Computed properties of AgCoRhF6 (P312)

The starting structure is a calculated one from the Alexandria database (agm005087007).

Structure relaxed by r2SCAN in the program VASP. Also run on that structure: the hybrid HSE06 (Quantum ESPRESSO). Relaxed separately: PBEsol (GPAW).

Computing times, on virtual CPUs of a shared AMD EPYC server
Method | k-points | One run
r2SCAN (VASP) | 6×6×5 | not given
PBEsol (GPAW) | 6×6×5 | 2.2 min on 2 CPUs
rSCAN (GPAW) | 6×6×5 | 3.1 min on 8 CPUs
r2SCANh (VASP) | 3×3×3 | not given
HSE06 (Quantum ESPRESSO) | 3×3×3 | not given
PBEsol+DMFT (w2dynamics) | 8×8×8 | not given
One run is the wall time to compute the 9-atom cell from scratch, at fixed geometry with those k-points, plus any analysis of its bands, orbitals and charges, which differs between methods. DMFT's k-points and times are for primitive cells, which can have fewer atoms, and one run covers its bands and all the iterations of its loop.

Optical values are for the mean permittivity over polarisations, from direct transitions, broadened by 0.1 eV or more, and lack excitons, local fields and phonons. They have a k-mesh of their own (8×8×8), which can leave them a few per cent off. For HSE06 they come from the transitions of r2SCAN, all moved by the difference between the direct gaps, which can jump by a few tenths of an eV where that gap changes its k-point or its bands. The onset of absorption is not the band gap. In tests on known crystals, it was typically 23% too low in PBEsol and 8% too low in r2SCAN, but 9% too high with the hybrid HSE06. Where d or f shells are partly filled, semilocal DFT can put their empty levels several eV too low, or make an insulator a metal, and the spectrum is then far off. The spins were started parallel, and another order may lie lower.

data_AgCoRhF6
_symmetry_space_group_name_H-M 'P312'
_symmetry_Int_Tables_number 149
_cell_length_a 5.35
_cell_length_b 5.35
_cell_length_c 5.075
_cell_angle_alpha 90
_cell_angle_beta 90
_cell_angle_gamma 120
loop_
_atom_site_label
_atom_site_fract_x
_atom_site_fract_y
_atom_site_fract_z
F1 0.6472 0.0066 0.2927
Co1 0.3333 0.6667 0.5
Rh1 0.6667 0.3333 0.5
Ag1 0 0 0

At 0 K, the machine-learned potential PET-OMat-S finds no imaginary vibration in a supercell of 72 atoms.

Band gap (eV): r2SCAN gives 1.70, HSE06 gives 3.48, PBEsol gives 0.49
Formation energy (eV/atom): r2SCAN gives −1.817, PBEsol gives −1.363
Spin moment per atom (μB): r2SCAN gives 0.33, HSE06 gives 0.33, PBEsol gives 0.33
Volume per atom (Å³): r2SCAN gives 13.98, PBEsol gives 13.90
Onset of strong absorption (10 per μm), in eV: r2SCAN gives 2.20, HSE06 gives 3.92, PBEsol gives 1.78

In r2SCAN the valence edge is mainly Co d. TASK in the program GPAW has no result, as it didn't converge within the allowed steps. The Bethe-Salpeter method HSE06+BSE in the program VASP has no result, as its attraction between an electron and a hole came out nearly as large as the gap, or larger. Dynamical mean-field theory (PBEsol+DMFT in w2dynamics; U = 8.1 eV and J = 0.88 eV on Co d; U = 4.5 eV and J = 0.67 eV on Rh d; a static U of 12 eV on F p) describes the paramagnet at 600 K. Such results depend on U and J, and a gap is typically 0.6 eV off. The paramagnet is an insulator, whose states are 2% Co and Rh d just below the gap and 82% just above. It has a gap of about 1.7 eV and unscreened d moments of up to 2.9 μB.